Relaxed structures: MgCu2SiS4

Films of MgCu2SiS4 with (100) faces were cut to different thicknesses. Each has the bulk's composition, and bare surfaces. Indices refer to the conventional cell of the ordered crystal (I-42m). The in-plane lattice was held at the bulk's, and all atoms relaxed.

The (100) surface of MgCu2SiS4 (I-42m), 5.4 Å film, relaxed in r2SCAN:
16
Lattice="5.3918 0 0 0 10.228 0 0 0 18.1104" pbc="T T F"
S 3.95 1.218 6.407
S 1.442 9.01 6.407
Si 2.696 0 7.497
Cu 5.259 2.019 7.965
Cu 0.133 8.209 7.965
Mg 2.696 5.114 8.341
S 1.72 1.343 8.998
S 3.672 8.885 8.998
S 4.416 3.771 9.112
S 0.976 6.457 9.112
Mg 0 0 9.77
Cu 2.563 3.095 10.145
Cu 2.829 7.133 10.145
Si 0 5.114 10.614
S 1.254 3.896 11.704
S 4.138 6.332 11.704

The (100) surface of MgCu2SiS4 (I-42m), 5.4 Å film, relaxed in PBEsol:
16
Lattice="5.3741 0 0 0 10.1116 0 0 0 18.1104" pbc="T T F"
S 3.961 1.203 6.392
S 1.413 8.908 6.392
Si 2.687 0 7.49
Cu 5.243 1.991 7.96
Cu 0.131 8.12 7.96
Mg 2.687 5.056 8.356
S 1.725 1.355 8.983
S 3.649 8.756 8.983
S 4.412 3.701 9.128
S 0.962 6.411 9.128
Mg 0 0 9.755
Cu 2.556 3.064 10.151
Cu 2.818 7.047 10.151
Si 0 5.056 10.62
S 1.274 3.852 11.718
S 4.1 6.259 11.718

The (100) surface of MgCu2SiS4 (I-42m), 8.1 Å film, relaxed in r2SCAN:
24
Lattice="5.3918 0 0 0 10.228 0 0 0 20.7981" pbc="T T F"
S 3.7 1.409 6.335
S 1.692 8.819 6.335
Si 2.696 0 7.497
Cu 5.17 1.852 7.832
Cu 0.222 8.376 7.832
Mg 2.696 5.114 8.142
S 1.527 1.248 8.94
S 3.864 8.98 8.94
S 4.304 3.748 9.136
S 1.088 6.48 9.136
Mg 0 0 10.399
Cu 2.696 2.585 10.399
Si 0 5.114 10.399
Cu 2.696 7.643 10.399
S 1.088 3.748 11.662
S 4.304 6.48 11.662
S 3.864 1.248 11.858
S 1.527 8.98 11.858
Mg 2.696 5.114 12.656
Cu 0.222 1.852 12.966
Cu 5.17 8.376 12.966
Si 2.696 0 13.301
S 1.692 1.409 14.463
S 3.7 8.819 14.463

The (100) surface of MgCu2SiS4 (I-42m), 8.1 Å film, relaxed in PBEsol:
24
Lattice="5.3741 0 0 0 10.1116 0 0 0 20.7981" pbc="T T F"
S 3.711 1.401 6.353
S 1.663 8.711 6.353
Si 2.687 0 7.517
Cu 5.134 1.841 7.888
Cu 0.24 8.271 7.888
Mg 2.687 5.056 8.197
S 1.534 1.257 8.955
S 3.84 8.855 8.955
S 4.306 3.658 9.132
S 1.068 6.453 9.132
Mg 0 0 10.399
Cu 2.687 2.597 10.399
Si 0 5.056 10.399
Cu 2.687 7.514 10.399
S 1.068 3.658 11.666
S 4.306 6.453 11.666
S 3.84 1.257 11.843
S 1.534 8.855 11.843
Mg 2.687 5.056 12.601
Cu 0.24 1.841 12.91
Cu 5.134 8.271 12.91
Si 2.687 0 13.282
S 1.663 1.401 14.445
S 3.711 8.711 14.445

The (100) surface of MgCu2SiS4 (I-42m), 8.1 Å film, relaxed in HSE06:
24
Lattice="5.4106 0 0 0 10.3341 0 0 0 20.7981" pbc="T T F"
S 3.635 1.431 6.28
S 1.775 8.903 6.28
Si 2.705 0 7.479
Cu 5.303 1.642 7.591
Cu 0.108 8.692 7.591
Mg 2.705 5.167 8.216
S 1.537 1.229 8.92
S 3.873 9.105 8.92
S 4.332 3.814 9.147
S 1.079 6.52 9.147
Mg 0 0 10.399
Cu 2.705 2.61 10.399
Si 0 5.167 10.399
Cu 2.705 7.724 10.399
S 1.079 3.814 11.651
S 4.332 6.52 11.651
S 3.873 1.229 11.878
S 1.537 9.105 11.878
Mg 2.705 5.167 12.582
Cu 0.108 1.642 13.207
Cu 5.303 8.692 13.207
Si 2.705 0 13.319
S 1.775 1.431 14.518
S 3.635 8.903 14.518

The (100) surface of MgCu2SiS4 (I-42m), 10.8 Å film, relaxed in r2SCAN:
32
Lattice="5.3918 0 0 0 10.228 0 0 0 23.4859" pbc="T T F"
S 3.74 1.384 6.326
S 1.652 8.844 6.326
Si 2.696 0 7.467
Cu 5.185 1.866 7.841
Cu 0.207 8.362 7.841
Mg 2.696 5.114 8.328
S 1.554 1.243 8.934
S 3.837 8.985 8.934
S 4.381 3.74 9.139
S 1.011 6.488 9.139
Mg 0 0 10.322
Cu 2.756 2.587 10.325
Cu 2.635 7.641 10.325
Si 0 5.114 10.466
S 1.269 3.821 11.608
S 4.123 6.407 11.608
S 3.965 1.293 11.878
S 1.427 8.935 11.878
Si 2.696 0 13.02
Cu 0.06 2.527 13.161
Mg 2.696 5.114 13.163
Cu 5.331 7.701 13.161
S 1.685 1.374 14.347
S 3.707 8.854 14.347
S 4.25 3.871 14.552
S 1.142 6.357 14.552
Mg 0 0 15.158
Cu 2.489 3.248 15.645
Cu 2.903 6.98 15.645
Si 0 5.114 16.019
S 1.044 3.73 17.16
S 4.348 6.498 17.16

The (100) surface of MgCu2SiS4 (I-42m), 10.8 Å film, relaxed in PBEsol:
32
Lattice="5.3741 0 0 0 10.1116 0 0 0 23.4859" pbc="T T F"
S 3.785 1.336 6.322
S 1.589 8.776 6.322
Si 2.687 0 7.472
Cu 5.187 1.823 7.856
Cu 0.187 8.289 7.856
Mg 2.687 5.056 8.612
S 1.59 1.269 8.943
S 3.784 8.842 8.943
S 4.432 3.635 9.149
S 0.942 6.477 9.149
Mg 0 0 10.268
Cu 2.778 2.583 10.347
Cu 2.596 7.529 10.347
Si 0 5.056 10.486
S 1.298 3.769 11.627
S 4.076 6.342 11.627
S 3.985 1.286 11.859
S 1.389 8.825 11.859
Si 2.687 0 13
Cu 0.091 2.473 13.139
Cu 5.283 7.639 13.139
Mg 2.687 5.056 13.218
S 1.745 1.421 14.337
S 3.629 8.691 14.337
S 4.277 3.787 14.543
S 1.097 6.325 14.543
Mg 0 0 14.874
Cu 2.5 3.233 15.63
Cu 2.874 6.879 15.63
Si 0 5.056 16.014
S 1.098 3.72 17.163
S 4.276 6.391 17.163

The (100) surface of MgCu2SiS4 (I-42m), 10.8 Å film, relaxed in HSE06:
32
Lattice="5.4106 0 0 0 10.3341 0 0 0 23.4859" pbc="T T F"
S 3.679 1.399 6.234
S 1.731 8.935 6.234
Si 2.705 0 7.419
Cu 5.321 1.661 7.566
Cu 0.09 8.673 7.566
Mg 2.705 5.167 8.511
S 1.569 1.243 8.882
S 3.842 9.091 8.882
S 4.429 3.792 9.175
S 0.981 6.542 9.175
Mg 0 0 10.262
Cu 2.748 2.617 10.325
Cu 2.663 7.717 10.325
Si 0 5.167 10.493
S 1.28 3.897 11.636
S 4.13 6.437 11.636
S 3.986 1.27 11.85
S 1.425 9.064 11.85
Si 2.705 0 12.993
Cu 0.042 2.55 13.161
Mg 2.705 5.167 13.224
Cu 5.368 7.785 13.161
S 1.724 1.375 14.311
S 3.687 8.959 14.311
S 4.274 3.924 14.604
S 1.137 6.41 14.604
Mg 0 0 14.975
Cu 2.615 3.506 15.92
Cu 2.795 6.828 15.92
Si 0 5.167 16.067
S 0.974 3.768 17.251
S 4.437 6.566 17.251

The (100) surface of MgCu2SiS4 (I-42m), 13.4 Å film, relaxed in r2SCAN:
40
Lattice="5.3918 0 0 0 10.228 0 0 0 26.1736" pbc="T T F"
S 3.704 1.41 6.326
S 1.688 8.818 6.326
Si 2.696 0 7.474
Cu 5.174 1.845 7.828
Cu 0.218 8.383 7.828
Mg 2.696 5.114 8.259
S 1.53 1.226 8.936
S 3.862 9.002 8.936
S 4.361 3.74 9.125
S 1.031 6.488 9.125
Cu 2.733 2.58 10.314
Cu 2.659 7.648 10.314
Mg 0 0 10.385
Si 0 5.114 10.43
S 1.246 3.823 11.599
S 4.146 6.405 11.599
S 3.904 1.299 11.876
S 1.488 8.929 11.876
Si 2.696 0 13.087
Cu 0 2.553 13.087
Mg 2.696 5.114 13.087
Cu 0 7.675 13.087
S 1.488 1.299 14.298
S 3.904 8.929 14.298
S 4.146 3.823 14.575
S 1.246 6.405 14.575
Si 0 5.114 15.743
Mg 0 0 15.788
Cu 2.659 2.58 15.86
Cu 2.733 7.648 15.86
S 1.031 3.74 17.049
S 4.361 6.488 17.049
S 3.862 1.226 17.237
S 1.53 9.002 17.237
Mg 2.696 5.114 17.915
Cu 0.218 1.845 18.345
Cu 5.174 8.383 18.345
Si 2.696 0 18.699
S 1.688 1.41 19.847
S 3.704 8.818 19.847

The (100) surface of MgCu2SiS4 (I-42m), 13.4 Å film, relaxed in PBEsol:
40
Lattice="5.3741 0 0 0 10.1116 0 0 0 26.1736" pbc="T T F"
S 3.721 1.395 6.342
S 1.654 8.716 6.342
Si 2.687 0 7.493
Cu 5.15 1.82 7.873
Cu 0.224 8.291 7.873
Mg 2.687 5.056 8.368
S 1.542 1.234 8.956
S 3.833 8.878 8.956
S 4.376 3.652 9.132
S 0.998 6.46 9.132
Cu 2.736 2.573 10.327
Cu 2.639 7.539 10.327
Mg 0 0 10.387
Si 0 5.056 10.444
S 1.248 3.754 11.61
S 4.126 6.358 11.61
S 3.893 1.307 11.875
S 1.481 8.805 11.875
Si 2.687 0 13.087
Cu 0 2.522 13.087
Mg 2.687 5.056 13.087
Cu 0 7.59 13.087
S 1.481 1.307 14.299
S 3.893 8.805 14.299
S 4.126 3.754 14.563
S 1.248 6.358 14.563
Si 0 5.056 15.73
Mg 0 0 15.786
Cu 2.639 2.573 15.846
Cu 2.736 7.539 15.846
S 0.998 3.652 17.041
S 4.376 6.46 17.041
S 3.833 1.234 17.218
S 1.542 8.878 17.218
Mg 2.687 5.056 17.806
Cu 0.224 1.82 18.301
Cu 5.15 8.291 18.301
Si 2.687 0 18.681
S 1.654 1.395 19.832
S 3.721 8.716 19.832

The (100) surface of MgCu2SiS4 (I-42m), 13.4 Å film, relaxed in HSE06:
40
Lattice="5.4106 0 0 0 10.3341 0 0 0 26.1736" pbc="T T F"
S 3.638 1.433 6.246
S 1.773 8.901 6.246
Si 2.705 0 7.431
Cu 5.3 1.653 7.563
Cu 0.111 8.681 7.563
Mg 2.705 5.167 8.379
S 1.535 1.215 8.887
S 3.876 9.12 8.887
S 4.399 3.799 9.145
S 1.012 6.535 9.145
Cu 2.73 2.594 10.3
Cu 2.681 7.74 10.3
Mg 0 0 10.352
Si 0 5.167 10.442
S 1.252 3.883 11.601
S 4.159 6.451 11.601
S 3.911 1.283 11.866
S 1.5 9.052 11.866
Si 2.705 0 13.087
Cu 0 2.557 13.087
Mg 2.705 5.167 13.087
Cu 0 7.777 13.087
S 1.5 1.283 14.308
S 3.911 9.052 14.308
S 4.159 3.883 14.573
S 1.252 6.451 14.573
Si 0 5.167 15.732
Mg 0 0 15.821
Cu 2.681 2.594 15.874
Cu 2.73 7.74 15.874
S 1.012 3.799 17.029
S 4.399 6.535 17.029
S 3.876 1.215 17.287
S 1.535 9.12 17.287
Mg 2.705 5.167 17.795
Cu 0.111 1.653 18.611
Cu 5.3 8.681 18.611
Si 2.705 0 18.743
S 1.773 1.433 19.927
S 3.638 8.901 19.927
